Ta5NbN6 (P-62m)

The starting structure is that of TaN (P-62m), with 1/6 of the Ta replaced by Nb in one ordered arrangement.

Method
We optimised the atoms and lattice with plane-wave PBEsol in Quantum ESPRESSO, keeping the symmetry. For comparison we relaxed it with the machine-learned potential MACE-MPA-0.

Computing times, on virtual CPUs of a shared server
Method | k-points | One run
PBEsol (Quantum ESPRESSO) | 7×7×5 | 1.7 min on 6 CPUs
MACE-MPA-0 | n/a | under 1 s on 1 CPU
One run is the wall time to compute the 12-atom cell from scratch, at fixed geometry with those k-points, plus any analysis of its bands, orbitals and charges, which differs between methods.

The density of states is a broadened average over interpolated bands, and can be 20% or more from the value at the Fermi level itself.

Structure
The crystal is hexagonal (P-62m). Its primitive cell in JSON:
{"lattice_angstrom": [[5.1799, 0.0, 0.0], [-2.59, 4.4859, 0.0], [0.0, 0.0, 5.7882]], "species": ["N", "N", "N", "N", "N", "N", "Nb", "Ta", "Ta", "Ta", "Ta", "Ta"], "fractional": [[0.3955, 0.0, 0.0], [0.6045, 0.6045, 0.0], [0.0, 0.3955, 0.0], [0.3935, 0.0, 0.5], [0.6065, 0.6065, 0.5], [0.0, 0.3935, 0.5], [0.0, 0.0, 0.0], [0.3333, 0.6667, 0.2491], [0.6667, 0.3333, 0.2491], [0.0, 0.0, 0.5], [0.3333, 0.6667, 0.7509], [0.6667, 0.3333, 0.7509]]}

Properties
Property | Method and value
Formation energy (eV/atom) | PBEsol gives −1.373, MACE-MPA-0 gives −1.025
Volume per atom (Å³) | PBEsol gives 11.21, MACE-MPA-0 gives 11.17
Bulk modulus (GPa) | MACE-MPA-0 gives 353
Density of states within 0.4 eV of E_F (states/eV per atom) | PBEsol gives 0.11

It has no band gap in PBEsol, and the states at the Fermi level are mainly Ta d and Nb d.

Stability
At 0 K, MACE-MPA-0 finds it unstable, with imaginary vibration at the zone centre (down to 45i cm⁻¹).